Relaxed structures: YI3

In a sheet of YI3, one Y atom in 8 was replaced by La or Hf. All runs used one cell of 32 atoms, in which the atoms and the in-plane lattice relaxed.

A sheet of YI3, relaxed in HSE06 (VASP):
32
Lattice="15.3436 0 0 -7.6718 13.288 0 0 0 16.5095" pbc="T T F"
I 2.465 0.16 6.5
I 10.137 0.16 6.5
I 6.301 2.055 6.5
I 13.973 2.055 6.5
I 2.742 4.429 6.5
I 10.414 4.429 6.5
I -1.371 6.804 6.5
I 6.301 6.804 6.5
I 2.465 8.699 6.5
I 10.137 8.699 6.5
I -1.094 11.073 6.5
I 6.578 11.073 6.5
Y 0 0 8.255
Y 7.672 0 8.255
Y 3.836 2.215 8.255
Y 11.508 2.215 8.255
Y -3.836 6.644 8.255
Y 3.836 6.644 8.255
Y 0 8.859 8.255
Y 7.672 8.859 8.255
I 5.207 0.16 10.01
I 12.879 0.16 10.01
I 1.371 2.055 10.01
I 9.043 2.055 10.01
I 4.93 4.429 10.01
I 12.602 4.429 10.01
I 1.371 6.804 10.01
I 9.043 6.804 10.01
I -2.465 8.699 10.01
I 5.207 8.699 10.01
I 1.094 11.073 10.01
I 8.766 11.073 10.01

A sheet of YI3, relaxed in PBEsol (VASP):
32
Lattice="14.9715 0 0 -7.4857 12.9657 0 0 0 16.5095" pbc="T T F"
I 2.439 0.098 6.507
I 9.924 0.098 6.507
I 6.181 2.063 6.507
I 13.667 2.063 6.507
I 2.609 4.322 6.507
I 10.094 4.322 6.507
I -1.304 6.581 6.507
I 6.181 6.581 6.507
I 2.439 8.546 6.507
I 9.924 8.546 6.507
I -1.134 10.805 6.507
I 6.352 10.805 6.507
Y 0 0 8.255
Y 7.486 0 8.255
Y 3.743 2.161 8.255
Y 11.229 2.161 8.255
Y -3.743 6.483 8.255
Y 3.743 6.483 8.255
Y 0 8.644 8.255
Y 7.486 8.644 8.255
I 5.047 0.098 10.003
I 12.533 0.098 10.003
I 1.304 2.063 10.003
I 8.79 2.063 10.003
I 4.877 4.322 10.003
I 12.363 4.322 10.003
I 1.304 6.581 10.003
I 8.79 6.581 10.003
I -2.439 8.546 10.003
I 5.047 8.546 10.003
I 1.134 10.805 10.003
I 8.62 10.805 10.003

A sheet of YI3, relaxed in r2SCAN (VASP):
32
Lattice="15.2693 0 0 -7.6347 13.2236 0 0 0 16.5095" pbc="T T F"
I 2.475 0.121 6.498
I 10.11 0.121 6.498
I 6.292 2.083 6.498
I 13.927 2.083 6.498
I 2.685 4.408 6.498
I 10.319 4.408 6.498
I -1.342 6.733 6.498
I 6.292 6.733 6.498
I 2.475 8.695 6.498
I 10.11 8.695 6.498
I -1.133 11.02 6.498
I 6.502 11.02 6.498
Y 0 0 8.255
Y 7.635 0 8.255
Y 3.817 2.204 8.255
Y 11.452 2.204 8.255
Y -3.817 6.612 8.255
Y 3.817 6.612 8.255
Y 0 8.816 8.255
Y 7.635 8.816 8.255
I 5.16 0.121 10.012
I 12.794 0.121 10.012
I 1.342 2.083 10.012
I 8.977 2.083 10.012
I 4.95 4.408 10.012
I 12.585 4.408 10.012
I 1.342 6.733 10.012
I 8.977 6.733 10.012
I -2.475 8.695 10.012
I 5.16 8.695 10.012
I 1.133 11.02 10.012
I 8.767 11.02 10.012

La substituting for Y in a sheet of YI3, 1 in 8, relaxed in HSE06 (VASP):
32
Lattice="15.4685 0 0 -7.7342 13.3961 0 0 0 16.5095" pbc="T T F"
I 2.587 0.248 6.441
I 13.96 2.117 6.441
I 6.655 11.031 6.441
I 10.202 0.177 6.511
I 6.396 2.082 6.507
I 2.787 4.472 6.511
I 10.467 4.498 6.507
I 6.339 6.816 6.507
I -1.391 6.878 6.504
I 10.214 8.746 6.511
I 2.473 8.753 6.504
I -1.083 11.162 6.504
La 0 0 8.255
Y 3.931 2.27 8.255
Y 11.537 2.27 8.255
Y -3.862 6.701 8.255
Y 3.862 6.701 8.255
Y 0 8.931 8.255
Y 7.734 8.857 8.255
Y 0 13.391 8.255
I 5.266 0.177 9.999
I 9.072 2.082 10.003
I 5.001 4.498 10.003
I 12.682 4.472 9.999
I 9.129 6.816 10.003
I 1.391 6.878 10.005
I 5.255 8.746 9.999
I -2.473 8.753 10.005
I 1.083 11.162 10.005
I 12.881 0.248 10.068
I 1.508 2.117 10.068
I 8.813 11.031 10.068

La substituting for Y in a sheet of YI3, 1 in 8, relaxed in PBEsol (VASP):
32
Lattice="15.0916 0 0 -7.5458 13.0697 0 0 0 16.5095" pbc="T T F"
I 9.987 0.119 6.515
I 2.561 0.175 6.456
I 6.274 2.089 6.513
I 13.66 2.131 6.456
I 2.656 4.362 6.515
I 10.146 4.389 6.513
I 6.218 6.592 6.513
I -1.324 6.652 6.512
I 2.447 8.597 6.512
I 9.995 8.589 6.515
I 6.416 10.764 6.456
I -1.123 10.89 6.512
La 0 0 8.255
Y 3.836 2.214 8.255
Y 11.256 2.214 8.255
Y -3.769 6.537 8.255
Y 3.769 6.537 8.255
Y 7.546 8.641 8.255
Y 0 8.713 8.255
Y 0 13.065 8.255
I 5.105 0.119 9.994
I 8.818 2.089 9.996
I 4.946 4.389 9.996
I 12.436 4.362 9.994
I 8.874 6.592 9.996
I 1.324 6.652 9.997
I -2.447 8.597 9.997
I 5.096 8.589 9.994
I 1.123 10.89 9.997
I 12.53 0.175 10.054
I 1.432 2.131 10.054
I 8.675 10.764 10.054

La substituting for Y in a sheet of YI3, 1 in 8, relaxed in r2SCAN (VASP):
32
Lattice="15.3831 0 0 -7.6916 13.3222 0 0 0 16.5095" pbc="T T F"
I 2.601 0.19 6.445
I 13.918 2.157 6.445
I 6.556 10.975 6.445
I 10.17 0.138 6.507
I 6.381 2.11 6.505
I 2.726 4.446 6.507
I 10.365 4.471 6.505
I 6.329 6.741 6.505
I -1.361 6.799 6.503
I 2.484 8.744 6.503
I 10.179 8.738 6.507
I -1.123 11.101 6.503
La 0 0 8.255
Y 3.905 2.255 8.255
Y 11.478 2.255 8.255
Y -3.842 6.663 8.255
Y 3.842 6.663 8.255
Y 7.692 8.813 8.255
Y 0 8.881 8.255
Y 0 13.318 8.255
I 5.214 0.138 10.003
I 9.002 2.11 10.005
I 12.657 4.446 10.003
I 5.018 4.471 10.005
I 9.054 6.741 10.005
I 1.361 6.799 10.007
I -2.484 8.744 10.007
I 5.204 8.738 10.003
I 1.123 11.101 10.007
I 12.782 0.19 10.064
I 1.465 2.157 10.064
I 8.827 10.975 10.064

Hf substituting for Y in a sheet of YI3, 1 in 8, spin-polarized, relaxed in HSE06 (VASP):
32
Lattice="15.2425 0 0 -7.6213 13.2004 0 0 0 16.5095" pbc="T T F"
I 2.343 0.11 6.55
I 10.087 0.14 6.494
I 6.226 2.036 6.495
I 13.976 1.974 6.55
I 2.699 4.395 6.494
I 10.366 4.374 6.495
I -1.356 6.744 6.496
I 6.271 6.79 6.495
I 2.459 8.654 6.496
I 10.078 8.665 6.494
I -1.103 11.003 6.496
I 6.545 11.116 6.55
Hf 0 0 8.255
Y 7.621 0.007 8.255
Y 3.756 2.169 8.255
Y 11.486 2.169 8.255
Y 3.817 6.597 8.255
Y 11.426 6.597 8.255
Y 0 8.8 8.255
Y 7.621 8.863 8.255
I 5.156 0.14 10.016
I 12.899 0.11 9.96
I 1.267 1.974 9.96
I 9.016 2.036 10.015
I 4.876 4.374 10.015
I 12.543 4.395 10.016
I 1.356 6.744 10.013
I 8.971 6.79 10.015
I -2.459 8.654 10.013
I 5.165 8.665 10.016
I 1.103 11.003 10.013
I 8.698 11.116 9.96

Hf substituting for Y in a sheet of YI3, 1 in 8, spin-polarized, relaxed in PBEsol (VASP):
32
Lattice="14.822 0 0 -7.411 12.8363 0 0 0 16.5095" pbc="T T F"
I 2.302 0.028 6.548
I 9.849 0.069 6.495
I 6.084 2.05 6.504
I 13.647 1.979 6.548
I 10.005 4.244 6.504
I 2.546 4.272 6.495
I -1.283 6.492 6.501
I 6.144 6.543 6.504
I 2.43 8.48 6.501
I 9.838 8.495 6.495
I -1.148 10.701 6.501
I 6.284 10.829 6.548
Hf 0 0 8.255
Y 7.411 0.014 8.255
Y 3.636 2.099 8.255
Y 11.186 2.099 8.255
Y 3.717 6.411 8.255
Y 11.105 6.411 8.255
Y 0 8.558 8.255
Y 7.411 8.638 8.255
I 12.52 0.028 9.962
I 4.973 0.069 10.014
I 1.175 1.979 9.962
I 8.738 2.05 10.006
I 4.817 4.244 10.006
I 12.276 4.272 10.014
I 1.283 6.492 10.008
I 8.678 6.543 10.006
I -2.43 8.48 10.008
I 4.984 8.495 10.014
I 1.148 10.701 10.008
I 8.538 10.829 9.962

Hf substituting for Y in a sheet of YI3, 1 in 8, spin-polarized, relaxed in r2SCAN (VASP):
32
Lattice="15.1624 0 0 -7.5812 13.1311 0 0 0 16.5095" pbc="T T F"
I 10.054 0.104 6.488
I 6.215 2.065 6.492
I 2.644 4.372 6.488
I 10.267 4.35 6.492
I -1.327 6.67 6.494
I 6.261 6.716 6.492
I 2.468 8.647 6.494
I 10.045 8.655 6.488
I -1.142 10.945 6.494
I 2.353 0.066 6.553
I 13.929 2.005 6.553
I 6.461 11.06 6.553
Hf 0 0 8.255
Y 7.581 0.009 8.255
Y 3.735 2.157 8.255
Y 11.427 2.157 8.255
Y 3.798 6.561 8.255
Y 11.364 6.561 8.255
Y 0 8.754 8.255
Y 7.581 8.818 8.255
I 5.109 0.104 10.022
I 12.809 0.066 9.957
I 1.234 2.005 9.957
I 8.947 2.065 10.017
I 4.896 4.35 10.017
I 12.518 4.372 10.022
I 1.327 6.67 10.016
I 8.901 6.716 10.017
I -2.468 8.647 10.016
I 5.117 8.655 10.022
I 1.142 10.945 10.016
I 8.701 11.06 9.957
